Relaxed structures: TaSe2

In TaSe2, one Ta atom in 12 (site 3 of 3) was replaced by Ga or Re. All runs used one cell of 36 atoms, in which the atoms and the lattice relaxed.

Ga substituting for Ta (site 3 of 3) in TaSe2 (P-6m2), 1 in 12, relaxed in r2SCAN+D3(BJ) (our DFT code):
{"group": "P31m", "cell": {"a": 6.026, "c": 25.307}, "sites": [["Ga", "1a", 0, 0, 0.6713], ["Se", "1a", 0, 0, 0.4406], ["Se", "1a", 0, 0, 0.5691], ["Se", "2b", "1/3", "2/3", 0.4377], ["Se", "2b", "1/3", "2/3", 0.5682], ["Se", "3c", 0, 0.33, 0.8181], ["Se", "3c", 0, 0.3331, 0.3159], ["Se", "3c", 0, 0.3335, 0.1855], ["Se", "3c", 0, 0.3912, 0.6862], ["Se", "3c", 0, 0.6666, 0.0656], ["Se", "3c", 0, 0.6669, 0.9355], ["Ta", "1a", 0, 0, 0.0008], ["Ta", "1a", 0, 0, 0.2505], ["Ta", "2b", "1/3", "2/3", 0.0007], ["Ta", "2b", "1/3", "2/3", 0.2506], ["Ta", "2b", "1/3", "2/3", 0.7616], ["Ta", "3c", 0, 0.6606, 0.5034]]}

Ga substituting for Ta (site 3 of 3) in TaSe2 (P-6m2), 1 in 12, relaxed in rVV10 (our DFT code):
{"group": "P31m", "cell": {"a": 6.119, "c": 25.554}, "sites": [["Ga", "1a", 0, 0, 0.3272], ["Se", "1a", 0, 0, 0.4322], ["Se", "1a", 0, 0, 0.5616], ["Se", "2b", "1/3", "2/3", 0.4325], ["Se", "2b", "1/3", "2/3", 0.5643], ["Se", "3c", 0, 0.3332, 0.0645], ["Se", "3c", 0, 0.3334, 0.9331], ["Se", "3c", 0, 0.6044, 0.3133], ["Se", "3c", 0, 0.6665, 0.8154], ["Se", "3c", 0, 0.667, 0.6839], ["Se", "3c", 0, 0.6733, 0.1805], ["Ta", "1a", 0, 0, 0.7499], ["Ta", "1a", 0, 0, 0.9986], ["Ta", "2b", "1/3", "2/3", 0.2369], ["Ta", "2b", "1/3", "2/3", 0.7498], ["Ta", "2b", "1/3", "2/3", 0.9986], ["Ta", "3c", 0, 0.3395, 0.498]]}

Ga substituting for Ta (site 3 of 3) in TaSe2 (P-6m2), 1 in 12, relaxed in BEEF-vdW (VASP):
{"group": "P31m", "cell": {"a": 6.089, "c": 26.65}, "sites": [["Ga", "1a", 0, 0, 0.6734], ["Se", "1a", 0, 0, 0.4476], ["Se", "1a", 0, 0, 0.5713], ["Se", "2b", "1/3", "2/3", 0.4449], ["Se", "2b", "1/3", "2/3", 0.5705], ["Se", "3c", 0, 0.3282, 0.814], ["Se", "3c", 0, 0.3332, 0.3138], ["Se", "3c", 0, 0.3334, 0.1883], ["Se", "3c", 0, 0.3958, 0.6871], ["Se", "3c", 0, 0.6666, 0.9339], ["Se", "3c", 0, "2/3", 0.0593], ["Ta", "1a", 0, 0, 0.251], ["Ta", "1a", 0, 0, 0.9967], ["Ta", "2b", "1/3", "2/3", 0.251], ["Ta", "2b", "1/3", "2/3", 0.7599], ["Ta", "2b", "1/3", "2/3", 0.9967], ["Ta", "3c", 0, 0.661, 0.5082]]}

Ga substituting for Ta (site 3 of 3) in TaSe2 (P-6m2), 1 in 12, relaxed in HSE06+D3(BJ) (our DFT code):
{"group": "P31m", "cell": {"a": 5.93, "c": 24.373}, "sites": [["Ga", "1a", 0, 0, 0.3275], ["Se", "1a", 0, 0, 0.4314], ["Se", "1a", 0, 0, 0.5648], ["Se", "2b", "1/3", "2/3", 0.4316], ["Se", "2b", "1/3", "2/3", 0.5674], ["Se", "3c", 0, 0.3332, 0.0656], ["Se", "3c", 0, 0.3334, 0.9303], ["Se", "3c", 0, 0.6051, 0.3142], ["Se", "3c", 0, 0.6665, 0.818], ["Se", "3c", 0, 0.667, 0.6825], ["Se", "3c", 0, 0.6753, 0.1777], ["Ta", "1a", 0, 0, 0.7505], ["Ta", "1a", 0, 0, 0.9976], ["Ta", "2b", "1/3", "2/3", 0.236], ["Ta", "2b", "1/3", "2/3", 0.7505], ["Ta", "2b", "1/3", "2/3", 0.9976], ["Ta", "3c", 0, 0.339, 0.4992]]}

Re substituting for Ta (site 3 of 3) in TaSe2 (P-6m2), 1 in 12, relaxed in r2SCAN+D3(BJ) (our DFT code):
{"group": "P31m", "cell": {"a": 5.937, "c": 25.684}, "sites": [["Re", "1a", 0, 0, 0.7504], ["Se", "1a", 0, 0, 0.4354], ["Se", "1a", 0, 0, 0.5653], ["Se", "2b", "1/3", "2/3", 0.4355], ["Se", "2b", "1/3", "2/3", 0.5654], ["Se", "3c", 0, 0.326, 0.6866], ["Se", "3c", 0, 0.3262, 0.814], ["Se", "3c", 0, 0.3333, 0.1844], ["Se", "3c", 0, 0.3333, 0.3141], ["Se", "3c", 0, 0.6664, 0.9351], ["Se", "3c", 0, 0.6668, 0.0649], ["Ta", "1a", 0, 0, 0.2491], ["Ta", "1a", 0, 0, 0.9999], ["Ta", "2b", "1/3", "2/3", 0.0001], ["Ta", "2b", "1/3", "2/3", 0.2491], ["Ta", "2b", "1/3", "2/3", 0.7504], ["Ta", "3c", 0, 0.6667, 0.5005]]}

Re substituting for Ta (site 3 of 3) in TaSe2 (P-6m2), 1 in 12, relaxed in rVV10 (our DFT code):
{"group": "P31m", "cell": {"a": 6.024, "c": 25.866}, "sites": [["Re", "1a", 0, 0, 0.7508], ["Se", "1a", 0, 0, 0.4346], ["Se", "1a", 0, 0, 0.5661], ["Se", "2b", "1/3", "2/3", 0.4347], ["Se", "2b", "1/3", "2/3", 0.5662], ["Se", "3c", 0, 0.3332, 0.0657], ["Se", "3c", 0, 0.3336, 0.9342], ["Se", "3c", 0, 0.6667, 0.1833], ["Se", "3c", 0, 0.6667, 0.3147], ["Se", "3c", 0, 0.6732, 0.8152], ["Se", "3c", 0, 0.6736, 0.686], ["Ta", "1a", 0, 0, 0.2488], ["Ta", "1a", 0, 0, 0.9999], ["Ta", "2b", "1/3", "2/3", 0.2488], ["Ta", "2b", "1/3", "2/3", 0.7507], ["Ta", "2b", "1/3", "2/3", 0], ["Ta", "3c", 0, 0.3333, 0.5005]]}

Re substituting for Ta (site 3 of 3) in TaSe2 (P-6m2), 1 in 12, relaxed in BEEF-vdW (VASP):
{"group": "P31m", "cell": {"a": 5.99, "c": 27.513}, "sites": [["Re", "1a", 0, 0, 0.2506], ["Se", "1a", 0, 0, 0.438], ["Se", "1a", 0, 0, 0.561], ["Se", "2b", "1/3", "2/3", 0.438], ["Se", "2b", "1/3", "2/3", 0.561], ["Se", "3c", 0, 0.3333, 0.9384], ["Se", "3c", 0, 0.3334, 0.0613], ["Se", "3c", 0, 0.6667, 0.8115], ["Se", "3c", 0, 0.6667, 0.6886], ["Se", "3c", 0, 0.674, 0.1902], ["Se", "3c", 0, 0.674, 0.311], ["Ta", "1a", 0, 0, 0.7501], ["Ta", "1a", 0, 0, 0.9999], ["Ta", "2b", "1/3", "2/3", 0.2506], ["Ta", "2b", "1/3", "2/3", 0.7501], ["Ta", "2b", "1/3", "2/3", 0.9999], ["Ta", "3c", 0, 0.3333, 0.4995]]}

Re substituting for Ta (site 3 of 3) in TaSe2 (P-6m2), 1 in 12, relaxed in HSE06+D3(BJ) (our DFT code):
{"group": "P31m", "cell": {"a": 5.836, "c": 24.524}, "sites": [["Re", "1a", 0, 0, 0.2488], ["Se", "1a", 0, 0, 0.4316], ["Se", "1a", 0, 0, 0.5681], ["Se", "2b", "1/3", "2/3", 0.4315], ["Se", "2b", "1/3", "2/3", 0.568], ["Se", "3c", 0, 0.3256, 0.3158], ["Se", "3c", 0, 0.3263, 0.1821], ["Se", "3c", 0, 0.3334, 0.6835], ["Se", "3c", 0, 0.3334, 0.8197], ["Se", "3c", 0, 0.6663, 0.0677], ["Se", "3c", 0, 0.6669, 0.9315], ["Ta", "1a", 0, 0, 0.7518], ["Ta", "1a", 0, 0, 0.9998], ["Ta", "2b", "1/3", "2/3", 0.2488], ["Ta", "2b", "1/3", "2/3", 0.7519], ["Ta", "2b", "1/3", "2/3", 0.9996], ["Ta", "3c", 0, 0.6667, 0.4997]]}
